Relaxed structures: ZnFe2O4

One point defect at a time was put into ZnFe2O4: O vacancy; Fe-on-Zn antisite. The perfect cell has 28 atoms. Its lattice was held, and the atoms relaxed.

ZnFe2O4 (I41/amd), spin-polarized, relaxed in PBE (VASP):
{"group": "I4_1/amd", "origin": 2, "cell": {"a": 5.963, "c": 8.628}, "sites": [["Fe", "8d", 0, 0, 0.5], ["O", "16h", 0, 0.022, 0.2608], ["Zn", "4a", 0, 0.25, 0.875]]}

A neutral O vacancy in ZnFe2O4 (I41/amd), 28-atom cell, spin-polarized, relaxed in PBE (VASP):
27
Lattice="-4.2164 0 4.2164 -4.2165 0 -4.2165 0 -8.628 0" pbc="T T T"
O -5.323 -7.352 -3.101
Fe -3.12 -3.244 -3.116
Fe -5.313 -5.324 -2.982
Fe -5.298 -7.573 -1.084
O -7.316 -7.351 -1.107
Fe -7.197 -5.323 -1.096
O -3.018 -3.154 -1.103
Fe -3.176 -1.113 -1.052
O -1.122 -1.144 -1.121
O -3.258 -7.687 -0.992
O -5.237 -5.492 -1.022
O -5.205 -1.014 -0.991
Zn -4.154 -4.263 0.062
O -7.527 -5.27 0.903
O -1.011 -3.405 0.945
O -5.208 -7.688 0.957
Fe -3.181 -7.53 1.035
Fe -5.271 -1.113 1.036
O -3.238 -0.948 0.979
O -3.08 -5.505 1.139
O -7.317 -1.212 1.113
O -5.319 -3.154 1.2
Zn -6.674 -6.758 1.758
Zn -2.129 -2.15 2.085
O -3.268 -3.404 3.205
Fe -5.203 -3.09 3.225
Zn -4.22 -8.586 4.211

A neutral Fe-on-Zn antisite in ZnFe2O4 (I41/amd), 28-atom cell, spin-polarized, relaxed in PBE (VASP):
28
Lattice="-4.2164 0 4.2164 -4.2165 0 -4.2165 0 -8.628 0" pbc="T T T"
O -3.241 -5.296 -3.241
Fe -3.163 -3.308 -3.163
O -3.106 -1.061 -3.106
Zn -2.108 -6.496 -2.108
O -5.348 -5.511 -1.132
Fe -1.053 -3.308 -1.053
O -3.068 -3.088 -1.148
Fe -3.157 -1.083 -1.059
O -1.11 -1.061 -1.11
O -3.239 -7.665 -0.977
Fe -5.251 -7.552 -1.034
O -0.975 -5.296 -0.975
O -5.189 -0.969 -0.972
Zn -4.216 -4.297 0
Fe 0 -0.025 0
O -5.194 -7.665 0.977
Fe -3.182 -7.552 1.034
O -0.968 -3.338 0.968
O -3.244 -0.969 0.972
O -1.092 -7.456 1.092
O -3.085 -5.511 1.132
Fe -1.059 -5.425 1.059
O -5.364 -3.088 1.148
Fe -5.276 -1.083 1.059
Zn -2.108 -2.158 2.108
O -3.125 -7.456 3.125
Fe -3.157 -5.425 3.157
O -3.248 -3.338 3.248
